Relaxed structures: SrRuO3

The amount of N in SrRuO3 was varied, by putting it in place of one O atom (6-fold site) in cells of 40 and 10 atoms. In each cell the atoms and the lattice relaxed.

N substituting for O (6-fold site) in SrRuO3 (I4/mcm), 4.17% N, spin-polarized, relaxed in r2SCAN (VASP):
{"group": "I422", "cell": {"a": 7.856, "c": 15.802}, "sites": [["N", "2b", 0, 0, 0.5], ["O", "2a", 0, 0, 0], ["O", "4c", 0, 0.5, 0], ["O", "4d", 0, 0.5, 0.25], ["O", "4e", 0, 0, 0.2525], ["O", "16k", 0.041, 0.2507, 0.8747], ["O", "16k", 0.0499, 0.2529, 0.3753], ["Ru", "4e", 0, 0, 0.1285], ["Ru", "4e", 0, 0, 0.3872], ["Ru", "8f", 0, 0.5, 0.1252], ["Sr", "8g", 0.2418, 0.2418, 0], ["Sr", "8j", 0.249, 0.251, 0.75]]}

N substituting for O (6-fold site) in SrRuO3 (I4/mcm), 4.17% N, spin-polarized, relaxed in PBEsol (VASP):
{"group": "I422", "cell": {"a": 7.804, "c": 15.656}, "sites": [["N", "2b", 0, 0, 0.5], ["O", "2a", 0, 0, 0], ["O", "4c", 0, 0.5, 0], ["O", "4d", 0, 0.5, 0.25], ["O", "4e", 0, 0, 0.2534], ["O", "16k", 0.0421, 0.25, 0.8745], ["O", "16k", 0.0516, 0.2512, 0.3751], ["Ru", "4e", 0, 0, 0.1279], ["Ru", "4e", 0, 0, 0.3859], ["Ru", "8f", 0, 0.5, 0.1254], ["Sr", "8g", 0.2425, 0.2425, 0], ["Sr", "8j", 0.2491, 0.2509, 0.75]]}

N substituting for O (6-fold site) in SrRuO3 (I4/mcm), 16.7% N, spin-polarized, relaxed in r2SCAN (VASP):
{"group": "I422", "cell": {"a": 5.641, "c": 7.627}, "sites": [["N", "2b", 0, 0, 0.5], ["O", "2a", 0, 0, 0], ["O", "8j", 0.2075, 0.2925, 0.75], ["Ru", "4e", 0, 0, 0.2655], ["Sr", "4c", 0, 0.5, 0]]}

N substituting for O (6-fold site) in SrRuO3 (I4/mcm), 16.7% N, spin-polarized, relaxed in PBEsol (VASP):
{"group": "I422", "cell": {"a": 5.592, "c": 7.618}, "sites": [["N", "2b", 0, 0, 0.5], ["O", "2a", 0, 0, 0], ["O", "8j", 0.2035, 0.2965, 0.75], ["Ru", "4e", 0, 0, 0.2651], ["Sr", "4c", 0, 0.5, 0]]}
